Tetragonal CoNi5Ga2 from first principles

This crystal was modelled from Co3Ga (Pm-3m) by replacing 83.3% of the Co by Ni in an ordered pattern.

We optimised the atoms and lattice with plane-wave PBEsol in VASP, keeping the symmetry. For comparison we relaxed it with the machine-learned potential SevenNet-l3i5.

Computing times, on virtual CPUs of a shared Intel Xeon server
Method | k-points | One run
PBEsol (VASP) | 10×10×10 | not given
SCAN (VASP) | 10×10×10 | not given
SCAN+rVV10 (VASP) | 10×10×10 | not given
SevenNet-l3i5 | n/a | under 1 s on 1 CPU
PBEsol+DMFT (w2dynamics) | 12×12×12 | 14 min on 8 CPUs
One run is the wall time to compute the 8-atom cell from scratch, at fixed geometry with those k-points, plus any analysis of its bands, orbitals and charges, which differs between methods. DMFT's k-points and times are for primitive cells, which can have fewer atoms, and one run covers its bands and all the iterations of its loop.

The anisotropy is the energy with the spins across an axis, as a mean over such directions, less that with them along it. Here that axis is the crystal's main axis of symmetry. It is the spin-orbit part alone, with no dipolar or shape energy, for a perfectly ordered crystal at 0 K, from the magnetic force theorem on a finer k-mesh than the one listed (in the first method, 16×16×16). In tests on 17 metals, PBEsol gave the measured sign for 16, but came within a factor of two for only 10. Bulk CoNi5Ga2 was computed with parallel spins. At its relaxed geometry under PBEsol, one antiparallel start ends about 90 meV per magnetic atom higher, and no other order was tried.

The crystal is tetragonal (I4/mmm). Its primitive cell in extended XYZ format, in Å:
8
Lattice="-3.5254 0 3.5414 0 -3.5254 3.5414 3.5254 3.5254 0" pbc="T T T"
Ni 0 -1.763 1.771
Ni 0 1.763 1.771
Ni -1.763 0 1.771
Ni 1.763 0 1.771
Ni 1.763 1.763 0
Co -1.763 -1.763 3.541
Ga 0 0 0
Ga 0 0 3.541

Method | Formation energy (eV/atom) | Spin moment per atom (μB) | Volume per atom (Å³) | Magnetocrystalline anisotropy (positive for an easy axis), in meV/atom
PBEsol | −0.268 | 0.33 | 11.00 | 0.085
SevenNet-l3i5 | −0.270 | n/a | 11.47 | n/a

It has no band gap in PBEsol, and the states at the Fermi level are mainly Ni d and Co d. Dynamical mean-field theory (PBEsol+DMFT in w2dynamics; U = 7.3 eV and J = 0.88 eV on Co d; U = 8.5 eV and J = 0.93 eV on Ni d) describes the paramagnet at 600 K. Such results depend on U and J. The paramagnet is a Fermi liquid. It has a mass enhancement of 2.1 and unscreened d moments of up to 0.9 μB.

At 0 K, SevenNet-l3i5 finds no imaginary vibration in a supercell of 64 atoms. Its PBEsol energy of mixing from Co3Ga and Ni3Ga in the Pm-3m structure is +14 meV/atom.